Relaxed structures from a DFT study of B on F's site in CaF2 (Fm-3m)

They can include metastable forms and reference structures, such as a clean host or a free molecule. Learned potentials proposed many of the starting structures, and made any amorphous part.

A periodic cell (BCa39F77, charge -1, atomic moments summing to 1.5 μB), relaxed in r2SCAN:
117
Lattice="-8.1575 5.4383 8.1575 -8.1575 -8.1575 5.4383 8.1575 5.4383 8.1575" pbc="T T T"
F -1.389 -1.386 1.354
Ca -2.721 0.008 2.716
F -4.032 -4.03 4.033
F -1.363 -1.36 4.079
F -4.084 -1.341 4.086
F -4.088 1.371 4.079
F -1.389 1.366 4.108
F 1.358 1.355 4.247
Ca -5.391 -5.393 5.391
Ca -2.711 -2.708 5.435
Ca -5.44 0.014 5.44
Ca 0.003 0.003 5.437
Ca -2.727 2.723 5.446
Ca 2.713 2.713 5.439
B -6.795 -6.798 6.795
F -4.048 -4.048 6.791
F -6.794 -3.907 6.798
F -1.361 -1.356 6.8
F -6.793 -1.288 6.798
F -4.074 -1.345 6.795
F -6.799 1.381 6.794
F -4.078 1.36 6.8
F -1.365 1.361 6.809
F -6.804 4.063 6.769
F -4.074 4.079 6.794
F -1.355 4.074 6.813
F 1.353 4.078 6.811
F 4.064 4.079 6.804
F 1.356 1.36 6.866
Ca -8.202 -5.395 8.2
Ca -5.44 -2.719 8.154
Ca -8.153 0.001 8.157
Ca -2.721 0.001 8.157
Ca -5.44 2.723 8.16
Ca 0.001 2.716 8.168
Ca -2.717 5.442 8.164
Ca 2.713 5.439 8.16
F -6.802 -4.061 9.547
F -4.076 -4.077 9.519
F -9.514 -1.351 9.518
F -6.798 -1.377 9.521
F -4.078 -1.357 9.515
F -1.365 -1.361 9.504
F -6.796 1.292 9.52
F -4.075 1.349 9.517
F -9.52 1.355 9.512
F -1.363 1.356 9.516
F 1.36 1.364 9.533
F -6.796 3.91 9.514
F -4.047 4.05 9.526
F -1.347 4.074 9.525
F 1.358 4.081 9.522
F 4.069 4.079 9.516
F -9.559 -4.036 9.56
Ca -8.156 -2.718 10.884
Ca -2.729 -2.722 10.867
Ca -10.868 0.003 10.87
Ca -5.441 -0.01 10.874
Ca 0.003 -0.003 10.878
Ca -8.153 2.719 10.872
Ca -2.709 2.71 10.88
Ca 2.718 2.729 10.874
Ca -5.391 5.395 10.922
Ca 0.004 5.442 10.876
F -12.204 -1.353 12.21
F -9.505 -1.359 12.232
F -6.799 -1.364 12.24
F -4.091 -1.37 12.232
F -1.391 -1.367 12.206
F -6.791 1.345 12.237
F -4.082 1.344 12.232
F -9.505 1.356 12.238
F -1.362 1.361 12.234
F 1.364 1.391 12.218
F -1.346 4.084 12.236
F 1.368 4.095 12.234
F -1.348 6.799 12.238
F 1.358 6.804 12.235
F -6.792 4.048 12.255
F -4.032 4.033 12.279
F -4.049 6.792 12.265
Ca -8.153 -0.002 13.596
Ca -2.721 -0.006 13.598
Ca -5.438 2.711 13.598
Ca 0.006 2.722 13.6
Ca -2.71 5.437 13.602
Ca 0 8.158 13.588
F -9.505 1.364 14.946
F -6.797 4.074 14.937
F -1.405 9.475 14.908
F -12.066 -1.358 14.955
F -9.455 -1.359 14.956
F -6.799 -1.359 14.955
F -4.146 -1.357 14.957
F -1.528 -1.36 14.953
F -6.798 1.357 14.952
F -4.087 1.363 14.956
F -1.388 1.386 14.961
F -4.081 4.08 14.966
F -1.359 4.083 14.957
F -4.077 6.793 14.959
F -1.359 6.79 14.957
Ca -10.875 -0.001 16.309
Ca -5.445 0.002 16.313
Ca -8.156 2.723 16.304
Ca -2.726 2.725 16.316
Ca -5.444 5.438 16.315
Ca -2.728 8.152 16.313
Ca -0.047 10.834 16.27
F -6.803 4.08 17.607
F -9.515 1.366 17.66
F -6.804 1.361 17.659
F -4.091 1.361 17.672
F -4.075 4.083 17.668
F -4.082 6.8 17.665
Ca -5.442 2.724 19.033
F -6.796 4.084 20.221

A periodic cell (BCa39F77, charge +1, atomic moments summing to 0.6 μB), relaxed in r2SCAN:
117
Lattice="-8.1575 5.4383 8.1575 -8.1575 -8.1575 5.4383 8.1575 5.4383 8.1575" pbc="T T T"
F -1.324 -1.325 1.368
Ca -2.706 0.022 2.72
F 1.333 1.341 3.331
F -4.086 -4.064 4.066
F -4.064 -1.35 4.071
F -1.355 -1.349 4.071
F -4.045 1.37 4.077
F -1.271 1.445 4.103
Ca -5.446 -5.397 5.389
Ca -2.739 -2.733 5.436
Ca -5.436 -0.004 5.423
Ca -0.082 -0.076 5.482
Ca -2.75 2.731 5.464
Ca 2.788 2.792 5.479
F 1.351 1.365 6.565
F -4.12 -4.114 6.794
F -6.867 -3.981 6.782
F -4.093 -1.384 6.791
F -1.39 -1.389 6.803
F -6.808 -1.329 6.786
F -4.073 1.335 6.789
F -1.37 1.336 6.804
F -6.802 1.356 6.78
F -6.804 4.061 6.795
F -4.089 4.078 6.795
F -1.347 4.068 6.793
F 1.38 4.093 6.799
F 4.094 4.095 6.807
B -6.806 -6.799 7.359
Ca -8.445 -5.093 8.138
Ca -5.459 -2.717 8.144
Ca -5.433 2.655 8.126
Ca 0.004 2.722 8.132
Ca -8.161 0.006 8.158
Ca -2.735 -0.03 8.165
F 1.362 1.368 9.436
F -6.864 -4.169 9.539
F -4.099 -4.102 9.503
F -6.814 -1.414 9.512
F -4.095 -1.396 9.512
F -1.366 -1.373 9.524
F -9.536 -1.311 9.514
F -6.795 1.31 9.521
F -4.07 1.306 9.52
F -1.33 1.324 9.495
F -9.513 1.393 9.523
F -3.949 3.936 9.456
F -6.735 3.965 9.523
F -1.322 4.063 9.501
F 1.373 4.085 9.499
F 4.108 4.104 9.517
F -9.649 -3.933 9.578
Ca 2.728 2.741 10.844
Ca -8.167 -2.68 10.906
Ca -2.718 -2.718 10.871
Ca -10.879 0.021 10.873
Ca -5.446 -0.022 10.873
Ca 0.013 -0.013 10.868
Ca -2.633 2.625 10.866
Ca -8.149 2.706 10.88
Ca -5.167 5.09 10.866
Ca 0.002 5.442 10.856
F -9.523 -1.351 12.236
F -4.083 -1.373 12.23
F -1.362 -1.376 12.244
F -12.24 -1.345 12.244
F -6.807 -1.345 12.25
F -4.087 1.322 12.228
F -1.327 1.326 12.231
F -9.523 1.371 12.243
F -6.798 1.384 12.242
F 1.368 1.375 12.192
F -1.34 4.085 12.21
F 1.374 4.089 12.21
F -1.406 6.786 12.227
F 1.35 6.794 12.232
F -3.957 3.932 12.3
F -6.75 4.154 12.265
F -4.195 6.711 12.258
Ca -10.861 -2.729 13.566
Ca -5.428 -2.701 13.612
Ca -8.174 0.012 13.603
Ca -2.748 0.003 13.57
Ca -5.455 2.688 13.627
Ca -0.003 2.77 13.552
Ca -2.701 5.437 13.617
Ca -0.013 8.142 13.582
F -9.539 -1.369 14.948
F -1.503 1.499 14.89
F -1.359 9.509 14.947
F -12.269 -1.428 14.975
F -6.799 -1.349 14.952
F -4.06 -1.341 14.962
F -1.326 -1.301 14.978
F -9.553 1.344 14.961
F -6.827 1.356 14.969
F -4.125 1.37 14.968
F -6.836 4.077 14.974
F -4.128 4.118 14.953
F -1.372 4.114 14.957
F -4.078 6.824 14.962
F -1.365 6.809 14.962
Ca -10.9 -0.025 16.307
Ca -5.45 0 16.329
Ca -8.181 2.696 16.334
Ca -2.814 2.811 16.32
Ca -5.462 5.455 16.3
Ca -2.708 8.169 16.331
Ca -0.003 10.832 16.273
F -9.549 1.339 17.673
F -6.822 1.358 17.683
F -4.12 1.375 17.675
F -6.808 4.075 17.689
F -4.12 4.119 17.684
F -4.082 6.811 17.663
Ca -5.45 2.717 19.044
F -6.803 4.076 20.439

A periodic cell (BCa39F77, charge +3, atomic moments summing to 0.6 μB), relaxed in r2SCAN:
117
Lattice="-8.1575 5.4383 8.1575 -8.1575 -8.1575 5.4383 8.1575 5.4383 8.1575" pbc="T T T"
F -1.357 -1.34 1.321
Ca -2.804 -0.087 2.804
F -1.362 1.403 3.909
F -4.016 -4.002 4.044
F 1.395 1.433 3.968
F -4.109 -1.393 4.088
F -1.361 -1.337 4.079
F -4.09 1.323 4.058
F -6.886 -6.853 5.085
Ca -5.214 -5.204 5.439
Ca -5.463 -0.046 5.415
Ca 0.013 0.025 5.402
Ca -2.713 2.707 5.407
Ca -2.676 -2.675 5.475
Ca 2.725 2.766 5.473
B -7.101 -7.04 6.481
F -8.49 -6.824 6.703
F -4.064 1.348 6.738
F -1.351 1.369 6.706
F 1.349 1.369 6.741
F -6.767 -4.154 6.82
F -4.01 -3.99 6.839
F -6.824 -1.392 6.792
F -4.08 -1.338 6.785
F -1.326 -1.334 6.79
F -6.79 1.348 6.769
F -6.852 4.079 6.805
F -4.084 4.072 6.773
F -1.403 4.107 6.802
F 1.332 4.111 6.802
F 4.035 4.101 6.814
Ca -5.353 2.646 8.048
Ca -2.718 0.01 8.107
Ca -0.027 2.753 8.108
Ca -5.444 -2.644 8.171
Ca -8.174 0.013 8.155
Ca -8.151 -5.179 8.382
F -4.116 -4.074 9.486
F -9.537 -1.32 9.512
F -4.113 -1.309 9.489
F -1.393 -1.347 9.505
F -6.82 -1.226 9.52
F -9.558 1.384 9.536
F -4.094 1.369 9.469
F -1.407 1.399 9.456
F 1.3 1.35 9.468
F -6.835 1.675 9.492
F 4.074 4.045 9.523
F -4.254 4.09 9.536
F -1.443 4.095 9.495
F 1.339 4.067 9.497
F -6.867 5.177 9.457
F -9.548 -3.979 9.585
F -6.783 -3.932 9.595
Ca -2.842 -2.711 10.764
Ca -0.11 0.095 10.77
Ca -2.742 2.737 10.842
Ca 2.674 2.701 10.841
Ca -0.011 5.392 10.845
Ca -8.186 -2.621 10.943
Ca -10.906 -0.017 10.86
Ca -5.475 0.063 10.861
Ca -8.256 2.653 10.982
Ca -5.212 5.47 11.115
F -6.779 4.104 12.118
F -1.37 -1.414 12.228
F -12.412 -1.339 12.226
F -6.81 -1.316 12.249
F -4.098 -1.321 12.193
F 1.37 1.192 12.212
F -6.836 1.376 12.245
F -4.121 1.407 12.191
F -1.384 1.353 12.2
F -1.35 4.04 12.231
F 1.342 3.987 12.227
F -1.355 6.745 12.21
F 1.37 6.727 12.187
F -9.606 -1.336 12.263
F -9.545 1.343 12.27
F -4.016 4.055 12.307
F -3.998 6.845 12.334
Ca -2.806 0.095 13.486
Ca 0 8.029 13.475
Ca -10.928 -2.703 13.596
Ca -5.441 -2.714 13.581
Ca -8.167 -0.005 13.632
Ca -5.469 2.715 13.613
Ca -0.005 2.677 13.581
Ca -2.669 5.4 13.646
F -1.607 9.259 14.712
F -6.742 -1.374 14.943
F -3.81 -1.39 14.912
F -4.091 1.349 14.909
F -9.553 -1.364 14.957
F -12.337 -1.312 14.991
F -1.374 1.213 14.965
F -9.497 1.374 14.965
F -6.79 1.355 14.976
F -1.342 3.994 14.959
F -6.817 4.085 14.965
F -4.097 4.066 14.973
F -1.352 6.736 14.976
F -4.12 6.758 14.966
Ca -0.412 10.471 15.91
Ca -10.84 0.022 16.338
Ca -5.414 -0.038 16.282
Ca -8.152 2.711 16.328
Ca -2.737 2.723 16.295
Ca -5.477 5.415 16.319
Ca -2.841 8.042 16.312
F -4.058 1.307 17.626
F -9.499 1.374 17.645
F -6.772 1.303 17.675
F -4.099 4.033 17.661
F -4.145 6.741 17.687
F -6.832 4.044 17.93
Ca -5.354 2.614 18.944

A periodic cell (BCa20F39, atomic moments summing to 1 μB), relaxed in r2SCAN:
60
Lattice="-2.7192 5.4383 8.1575 8.1575 5.4383 2.7192 -8.1575 5.4383 -2.7192" pbc="T T T"
B -6.78 6.795 -1.364
F -4.25 6.792 -1.363
F -4.044 4.059 -1.319
Ca -2.652 2.692 0.008
Ca -0.018 5.458 -0.003
Ca -2.788 8.133 -0.015
Ca -5.401 5.31 0.113
F -1.381 6.804 1.333
F -1.394 9.498 1.314
F -4.029 4.015 1.402
F -1.362 4.095 1.383
F 1.359 4.206 1.353
F -4.082 6.765 1.374
F 1.359 6.799 1.357
F 4.097 6.803 1.379
F 1.358 9.407 1.357
F -4.088 9.505 1.354
F -6.797 6.819 1.488
Ca -2.719 5.452 2.733
Ca 2.735 5.457 2.715
Ca -5.437 8.172 2.739
Ca -0.006 8.151 2.7
Ca -2.688 10.872 2.706
Ca -0.023 2.841 2.823
F -1.351 6.816 4.028
F -9.51 9.486 4.049
F -1.389 4.133 4.127
F 1.373 4.122 4.113
F -4.079 6.809 4.076
F 1.39 6.806 4.077
F 4.154 6.781 4.081
F 6.957 6.792 4.076
F -6.807 9.535 4.097
F -4.08 9.536 4.076
F -1.352 9.536 4.053
F 1.351 9.482 4.104
F -4.079 12.216 4.077
F -1.379 12.273 4.069
Ca 0.012 5.471 5.448
Ca 2.748 8.134 5.442
Ca -2.721 8.173 5.411
Ca -5.471 10.87 5.444
Ca -0.012 10.912 5.42
Ca -2.748 13.575 5.429
F -1.36 6.822 6.661
F 1.393 9.575 6.739
F -4.074 6.768 6.778
F 1.379 6.834 6.801
F -4.071 9.507 6.796
F 4.079 9.517 6.796
F -1.373 9.565 6.754
F -4.159 12.222 6.789
F -1.392 12.246 6.793
F 1.349 12.255 6.843
Ca 0.026 8.286 8.038
Ca -2.754 16.195 8.045
Ca 2.719 10.892 8.139
Ca 0.003 13.59 8.171
F 1.361 9.535 9.485
F 4.03 9.458 9.473

A periodic cell (BCa20F39, charge +2), relaxed in r2SCAN:
60
Lattice="-2.7192 5.4383 8.1575 8.1575 5.4383 2.7192 -8.1575 5.4383 -2.7192" pbc="T T T"
B -6.832 7.023 -1.009
Ca -5.245 5.167 -0.084
Ca -2.616 2.699 -0.031
Ca -2.814 8.206 0.001
F -6.917 6.93 0.402
F 3.886 4.094 1.341
F -4.307 6.802 1.341
F -1.467 6.907 1.35
F -3.945 4.043 1.356
F -1.344 4.257 1.388
F 1.309 6.518 1.399
F 1.424 9.342 1.354
F -4.079 9.569 1.383
F -1.347 9.584 1.371
F 1.251 2.982 1.483
Ca -2.831 5.609 2.735
Ca -0.008 8.171 2.719
Ca 2.8 5.537 2.804
Ca -5.392 8.292 2.758
Ca -2.654 10.905 2.752
Ca -0.499 3.053 3.003
F 1.262 4.104 4.011
F -6.802 9.552 4.041
F 4.213 6.824 4.071
F -4.127 6.903 4.116
F -1.35 6.876 4.074
F 1.408 6.882 4.077
F -9.5 9.504 4.092
F -1.341 9.54 4.132
F -4.026 9.57 4.081
F 1.397 9.676 4.083
F -4.016 12.288 4.064
F 7.009 6.921 4.179
F -1.338 12.303 4.219
F -1.614 4.335 4.275
Ca 2.795 8.202 5.408
Ca -5.395 10.879 5.396
Ca 0.002 5.523 5.463
Ca -2.704 8.174 5.477
Ca -0.089 10.816 5.519
Ca -2.833 13.654 5.526
F 1.335 12.271 6.554
F 1.476 6.79 6.722
F -6.677 9.421 6.707
F 1.394 9.552 6.748
F -4.039 6.772 6.824
F -1.323 6.825 6.808
F -4.043 9.538 6.794
F 4.023 9.586 6.785
F -6.821 12.207 6.776
F -4.177 12.289 6.792
F -1.418 12.256 6.827
F -1.349 9.541 6.993
Ca 0.194 8.115 7.96
Ca 2.7 10.919 8.136
Ca -2.847 10.997 8.094
Ca 0.027 13.553 8.091
Ca -2.695 16.235 8.115
F 3.959 9.543 9.533
F 1.362 12.238 9.477

A periodic cell (BCa39F77, charge +2), relaxed in r2SCAN:
117
Lattice="-8.1575 5.4383 8.1575 -8.1575 -8.1575 5.4383 8.1575 5.4383 8.1575" pbc="T T T"
F -1.338 -1.316 1.366
Ca -2.712 -0.022 2.739
F 1.276 1.505 3.08
F -4.021 -4.077 3.995
F -4.083 -1.383 4.086
F -1.371 -1.368 4.1
F -4.063 1.337 4.099
F -1.35 1.379 4.221
Ca -5.238 -5.519 5.178
Ca -2.75 -2.745 5.443
Ca -5.446 -0.056 5.425
Ca -0.106 -0.111 5.544
Ca 2.779 2.805 5.497
Ca -2.822 2.699 5.557
F 1.332 1.371 6.562
F -4.272 -4.119 6.761
F -6.827 -1.654 6.811
F -4.101 -1.396 6.829
F -1.412 -1.42 6.84
F -6.808 1.233 6.784
F -4.111 1.292 6.823
F -6.803 3.999 6.784
F -1.334 4.044 6.822
F -4.116 4.058 6.819
F 1.384 4.105 6.787
F 4.095 4.106 6.821
F -9.343 -6.705 6.906
F -6.887 -5.111 6.923
F -1.388 1.323 6.858
B -6.787 -6.514 7.11
Ca -8.162 -0.026 8.15
Ca -5.458 2.636 8.141
Ca 0.011 2.711 8.15
Ca -2.666 5.396 8.129
Ca -2.727 -0.033 8.204
Ca -5.378 -2.684 8.254
Ca -8.676 -5.158 8.439
F -6.921 -4.126 9.481
F -4.096 -4.095 9.524
F -6.781 -1.382 9.539
F -9.506 -1.328 9.486
F -6.809 1.32 9.524
F -4.078 1.316 9.532
F -1.328 1.323 9.53
F -9.494 1.389 9.501
F 1.364 1.355 9.499
F -6.752 4.011 9.521
F -3.988 3.964 9.459
F -1.325 4.052 9.511
F 1.376 4.077 9.501
F 4.1 4.094 9.531
F -4.067 -1.383 9.567
F -1.35 -1.38 9.556
F -9.765 -3.876 9.719
Ca -10.824 0.016 10.816
Ca 2.723 2.735 10.848
Ca -5.24 5.169 10.818
Ca -0.005 5.449 10.847
Ca -8.157 -2.652 10.944
Ca -2.688 -2.718 10.911
Ca -5.436 0.011 10.912
Ca 0.019 -0.029 10.885
Ca -2.674 2.648 10.859
Ca -8.158 2.722 10.881
F -12.138 -1.433 12.133
F -9.498 -1.341 12.238
F -1.336 1.332 12.242
F -9.508 1.369 12.239
F -6.795 1.424 12.242
F -1.386 4.101 12.196
F 1.34 4.072 12.213
F -4.271 6.757 12.216
F -1.438 6.789 12.214
F 1.35 6.767 12.236
F -4.056 -1.355 12.261
F -1.329 -1.38 12.295
F -6.786 -1.325 12.265
F -4.064 1.342 12.255
F -4.02 3.989 12.25
F -6.777 4.236 12.264
F 1.396 1.356 12.355
Ca -0.094 2.799 13.485
Ca -5.42 -2.692 13.622
Ca -8.163 0.022 13.61
Ca -2.711 0.002 13.591
Ca -5.448 2.704 13.621
Ca -2.753 5.465 13.592
Ca -0.018 8.107 13.578
F -12.231 -1.417 14.912
F -9.53 -1.366 14.945
F -4.134 4.127 14.932
F -1.398 4.12 14.917
F -4.098 6.84 14.947
F -1.352 9.49 14.943
F -6.784 -1.354 14.956
F -4 -1.349 14.982
F -9.6 1.334 14.961
F -6.815 1.358 14.966
F -4.061 1.371 14.964
F -1.353 1.492 14.979
F -6.842 4.064 14.978
F -1.376 6.789 14.953
Ca -10.921 -0.023 16.3
Ca -5.447 -0.016 16.321
Ca -8.181 2.675 16.346
Ca -2.828 2.832 16.308
Ca -5.468 5.457 16.294
Ca -2.706 8.163 16.323
Ca 0.034 10.795 16.264
F -4.082 6.807 17.646
F -9.56 1.326 17.675
F -6.835 1.325 17.673
F -4.131 1.336 17.662
F -6.806 4.068 17.666
F -4.119 4.118 17.654
Ca -5.453 2.666 18.994
F -6.753 4.043 20.363

A periodic cell (BCa20F39, charge +2), relaxed in r2SCAN:
60
Lattice="-2.7192 5.4383 8.1575 8.1575 5.4383 2.7192 -8.1575 5.4383 -2.7192" pbc="T T T"
Ca -2.73 2.786 -0.056
Ca -5.564 5.427 -0.077
Ca -2.835 8.071 0.042
B 0.909 1.649 0.932
F -0.623 1.618 1.037
F 1.112 3.132 1.122
F -4.088 4.069 1.301
F -4.181 6.739 1.34
F 1.236 9.262 1.315
F -1.362 4.087 1.45
F 3.979 4.157 1.376
F 1.367 6.442 1.357
F -6.906 6.831 1.374
F -1.401 6.805 1.421
F 4.094 6.845 1.375
F -4.145 9.469 1.409
F -1.501 9.525 1.421
Ca -2.795 5.442 2.724
Ca -5.481 8.092 2.728
Ca 2.859 5.529 2.815
Ca -0.05 8.082 2.801
Ca -2.851 10.721 2.857
Ca -0.178 2.804 3.03
F 1.357 4.134 3.954
F -9.538 9.529 4.025
F -6.845 9.46 4.032
F 1.302 9.517 4.033
F -1.505 12.183 4.005
F -4.083 6.802 4.079
F 1.442 6.807 4.067
F 4.361 6.784 4.11
F -1.423 9.456 4.135
F -4.208 12.187 4.075
F -1.474 4.124 4.182
F -4.172 9.446 4.154
F -1.346 6.786 4.325
Ca 0.062 5.364 5.4
Ca 2.771 8.185 5.36
Ca -5.533 10.836 5.439
Ca -0.042 10.86 5.41
Ca -2.847 13.518 5.423
Ca -2.792 8.15 5.494
F 1.27 6.776 6.71
F 1.462 9.574 6.675
F -6.861 12.265 6.748
F -4.086 6.66 6.798
F -6.882 9.52 6.76
F -4.103 9.488 6.808
F -1.303 9.514 6.843
F 4.066 9.495 6.78
F -4.17 12.163 6.825
F -1.44 12.234 6.757
F 1.305 12.199 6.797
F -1.648 7.016 7.57
Ca 0.318 8.284 8.012
Ca -2.809 10.864 8.117
Ca 2.707 10.904 8.122
Ca -0.033 13.513 8.143
Ca -2.884 15.886 8.074
F 3.898 9.348 9.459

A periodic cell (BCa20F39, charge +2), relaxed in r2SCAN:
60
Lattice="-2.7192 5.4383 8.1575 8.1575 5.4383 2.7192 -8.1575 5.4383 -2.7192" pbc="T T T"
F -4.143 3.897 -1.381
F -4.206 6.666 -1.278
F -6.782 5.127 -1.226
B -6.851 6.527 -1.016
Ca -2.695 2.609 -0.05
Ca -2.744 8.145 -0.015
Ca -4.963 5.131 0.238
F -6.78 6.624 0.398
F -1.435 4.178 1.297
F 1.296 4.225 1.349
F 1.351 7.079 1.319
F -4.022 9.51 1.335
F -1.218 9.502 1.301
F -4.124 6.763 1.449
F -1.413 6.808 1.392
F -3.89 3.847 1.542
Ca -0.195 3.002 2.673
Ca 2.721 5.423 2.692
Ca -2.67 10.883 2.682
Ca -2.718 5.467 2.828
Ca -0.064 8.084 2.783
Ca -5.332 8.26 2.751
F 4.086 6.726 4.018
F 6.845 6.798 4.039
F -1.367 9.499 4.035
F 1.458 9.485 3.998
F -1.224 12.28 4.034
F 1.347 3.944 4.084
F 1.343 6.715 4.086
F -4.107 6.812 4.09
F -1.362 6.799 4.138
F -6.77 9.501 4.077
F -4.04 9.555 4.079
F -4.031 12.19 4.065
F -1.415 4.136 4.181
F -9.544 9.447 4.211
Ca -2.756 8.168 5.439
Ca -0.081 10.762 5.402
Ca -5.443 10.861 5.435
Ca -2.743 13.549 5.428
Ca 0 5.425 5.503
Ca 2.722 8.04 5.477
F 1.368 12.197 6.449
F -4.176 6.782 6.683
F 1.303 9.473 6.716
F -1.367 12.166 6.736
F -1.407 6.764 6.796
F -4.135 9.508 6.8
F -1.418 9.501 6.782
F 4.045 9.482 6.798
F -4.142 12.234 6.79
F 1.342 6.777 6.855
Ca 2.654 10.806 8.049
Ca 0.089 13.452 7.977
Ca -0.06 8.188 8.12
Ca -2.767 10.932 8.127
F 3.98 9.459 9.426
F 1.321 12.125 9.382
F 1.308 9.437 9.487
Ca 5.236 10.858 10.609

A periodic cell (BCa39F77, charge +4), relaxed in r2SCAN:
117
Lattice="-8.1575 5.4383 8.1575 -8.1575 -8.1575 5.4383 8.1575 5.4383 8.1575" pbc="T T T"
F -1.38 -1.387 1.338
Ca -2.731 -0.04 2.699
F 1.224 1.077 2.736
F -3.996 -4.011 3.863
F -4.088 -1.392 4.052
F -1.373 -1.391 4.059
F -4.076 1.31 4.068
F -1.301 1.316 4.147
Ca -5.277 -5.324 4.989
Ca -2.701 -2.726 5.387
Ca -5.44 -0.089 5.385
Ca -2.784 2.647 5.47
Ca -0.12 -0.132 5.552
Ca 2.744 2.935 5.582
F 1.356 1.383 6.509
F -4.084 -4.273 6.686
F -1.321 3.999 6.736
F -9.377 -6.798 6.788
F -6.775 -1.719 6.767
F -4.073 -1.46 6.796
F -1.401 -1.424 6.835
F -6.795 1.2 6.755
F -4.097 1.253 6.776
F -1.378 1.309 6.824
F -6.814 4.004 6.776
F -4.093 4.013 6.79
F 1.361 4.145 6.809
F 4.1 4.155 6.832
F -6.385 -5.135 7.158
B -5.854 -6.306 7.697
Ca -2.611 5.303 8.017
Ca -5.456 2.587 8.055
Ca 0.015 2.691 8.114
Ca -5.338 -2.688 8.228
Ca -8.12 -0.066 8.16
Ca -2.72 -0.028 8.177
Ca -8.555 -5.33 8.277
F 1.373 1.352 9.447
F -6.854 4.009 9.436
F -3.984 4.023 9.44
F -6.866 -4.268 9.471
F -4.024 -4.067 9.54
F -9.483 -1.384 9.487
F -6.748 -1.436 9.502
F -4.061 -1.36 9.537
F -1.336 -1.358 9.526
F -9.507 1.324 9.469
F -6.796 1.328 9.507
F -1.323 1.333 9.5
F -4.076 1.367 9.508
F -1.325 4.051 9.458
F 1.347 4.103 9.466
F 4.083 4.096 9.484
F -9.648 -4.021 9.589
Ca -10.815 -0.027 10.78
Ca -2.631 2.642 10.826
Ca 2.716 2.786 10.756
Ca -0.043 5.451 10.812
Ca -8.147 -2.698 10.881
Ca -2.683 -2.668 10.9
Ca -5.429 0.024 10.892
Ca 0.001 -0.019 10.851
Ca -8.239 2.635 10.856
Ca -5.417 4.688 10.884
F -4.934 7.349 11.467
F -9.483 -1.398 12.21
F -1.33 -1.371 12.243
F -6.788 -1.324 12.219
F -4.058 -1.31 12.235
F -9.526 1.309 12.218
F -1.342 1.337 12.204
F -6.79 1.403 12.235
F -4.067 1.424 12.232
F -1.379 4.111 12.172
F 1.329 4.088 12.164
F -1.606 6.816 12.227
F 1.285 6.759 12.214
F -12.144 -1.411 12.26
F 1.356 1.408 12.263
F -6.858 4.056 12.339
F -3.99 4.103 12.338
Ca -0.082 2.804 13.446
Ca -5.433 -2.642 13.618
Ca -8.153 0.009 13.562
Ca -2.713 0.006 13.566
Ca -0.002 8.1 13.58
Ca -5.427 2.646 13.702
Ca -2.612 5.356 13.706
F -4.066 6.829 14.675
F -13.359 -1.585 14.828
F -9.811 -1.362 14.93
F -6.877 -1.343 14.94
F -9.465 1.392 14.928
F -1.246 1.41 14.909
F -1.383 9.465 14.903
F -4.032 -1.342 14.963
F -6.78 1.338 14.977
F -4.014 1.341 14.974
F -1.32 4.04 14.955
F -6.798 4.08 15.004
F -4.072 4.087 14.991
F -1.327 6.753 14.966
Ca -0.094 10.747 16.213
Ca -5.447 -0.035 16.332
Ca -10.715 0.202 16.316
Ca -2.769 2.745 16.345
Ca -5.439 5.434 16.284
Ca -2.713 8.14 16.279
Ca -8.103 2.724 16.358
F -4.083 6.789 17.53
F -6.793 1.326 17.686
F -4.103 1.324 17.677
F -9.463 1.396 17.693
F -6.761 4.082 17.746
F -4.091 4.076 17.697
Ca -5.437 2.652 19.024
F -6.779 4.058 20.564
